Relaxed structures: HfTe2

One point defect at a time was put into HfTe2: Hf vacancy; Te interstitial. The perfect cell has 27 atoms. Its lattice was held, and the atoms relaxed.

A neutral Te interstitial in HfTe2 (P-3m1), 27-atom cell, relaxed in PBE+D3(BJ) (VASP) (doubtful: the result may have an error that comes from the set-up or the analysis):
{"group": "R3m", "cell": {"a": 11.651, "c": 19.657}, "sites": [["Hf", "3a", 0, 0, 0.0077], ["Hf", "3a", 0, 0, 0.3421], ["Hf", "3a", 0, 0, 0.6666], ["Hf", "18c", 0.003, 0.3338, 0.3407], ["Te", "3a", 0, 0, 0.8697], ["Te", "9b", 0.065, 0.5325, 0.5789], ["Te", "9b", 0.1076, 0.5538, 0.2472], ["Te", "9b", 0.1096, 0.2191, 0.2488], ["Te", "9b", 0.2193, 0.1097, 0.0951], ["Te", "9b", 0.2213, 0.4426, 0.4278], ["Te", "9b", 0.2216, 0.4432, 0.0988]]}
